Relaxed structures: Sn2SiGe3

In Sn2SiGe3, one Sn atom in 8 (site 2 of 2) was replaced by Al, Ga or In. All runs used one cell of 24 atoms, in which the atoms and the lattice relaxed.

Sn2SiGe3 (P3m1), relaxed in PBE (VASP):
{"group": "P3m1", "cell": {"a": 4.249, "c": 10.429}, "sites": [["Ge", "1b", "1/3", "2/3", 0.3103], ["Ge", "1c", "2/3", "1/3", 0.0099], ["Ge", "1c", "2/3", "1/3", 0.7704], ["Si", "1b", "1/3", "2/3", 0.0782], ["Sn", "1a", 0, 0, 0.4033], ["Sn", "1a", 0, 0, 0.6779]]}

Al substituting for Sn (site 2 of 2) in Sn2SiGe3 (P3m1), 1 in 8, relaxed in PBE (VASP):
{"group": "P3m1", "cell": {"a": 8.408, "c": 10.438}, "sites": [["Al", "1a", 0, 0, 0.3217], ["Ge", "1b", "1/3", "2/3", 0.2307], ["Ge", "1b", "1/3", "2/3", 0.9915], ["Ge", "1c", "2/3", "1/3", 0.6921], ["Ge", "3d", 0.1639, 0.3278, 0.6904], ["Ge", "3d", 0.316, 0.158, 0.232], ["Ge", "3d", 0.3332, 0.1666, 0.9938], ["Si", "1c", "2/3", "1/3", 0.9234], ["Si", "3d", 0.1662, 0.3324, 0.9214], ["Sn", "1a", 0, 0, 0.5815], ["Sn", "3d", 0.0015, 0.5007, 0.5947], ["Sn", "3d", 0.5029, 0.0058, 0.3207]]}

Ga substituting for Sn (site 2 of 2) in Sn2SiGe3 (P3m1), 1 in 8, relaxed in PBE (VASP):
{"group": "P3m1", "cell": {"a": 8.408, "c": 10.423}, "sites": [["Ga", "1a", 0, 0, 0.3214], ["Ge", "1b", "1/3", "2/3", 0.2301], ["Ge", "1b", "1/3", "2/3", 0.9906], ["Ge", "1c", "2/3", "1/3", 0.6923], ["Ge", "3d", 0.1636, 0.3272, 0.6897], ["Ge", "3d", 0.3154, 0.1577, 0.2329], ["Ge", "3d", 0.3327, 0.1663, 0.9941], ["Si", "1c", "2/3", "1/3", 0.9242], ["Si", "3d", 0.166, 0.3319, 0.9211], ["Sn", "1a", 0, 0, 0.5793], ["Sn", "3d", 0.0015, 0.5007, 0.5952], ["Sn", "3d", 0.5025, 0.0051, 0.3211]]}

In substituting for Sn (site 2 of 2) in Sn2SiGe3 (P3m1), 1 in 8, relaxed in PBE (VASP):
{"group": "P3m1", "cell": {"a": 8.459, "c": 10.501}, "sites": [["Ge", "1b", "1/3", "2/3", 0.2311], ["Ge", "1b", "1/3", "2/3", 0.9931], ["Ge", "1c", "2/3", "1/3", 0.689], ["Ge", "3d", 0.1661, 0.3323, 0.692], ["Ge", "3d", 0.3283, 0.1641, 0.2267], ["Ge", "3d", 0.3348, 0.1674, 0.9901], ["In", "1a", 0, 0, 0.3281], ["Si", "1c", "2/3", "1/3", 0.9188], ["Si", "3d", 0.1673, 0.3346, 0.9222], ["Sn", "1a", 0, 0, 0.5956], ["Sn", "3d", 0.0012, 0.5006, 0.5954], ["Sn", "3d", 0.5019, 0.0039, 0.3217]]}
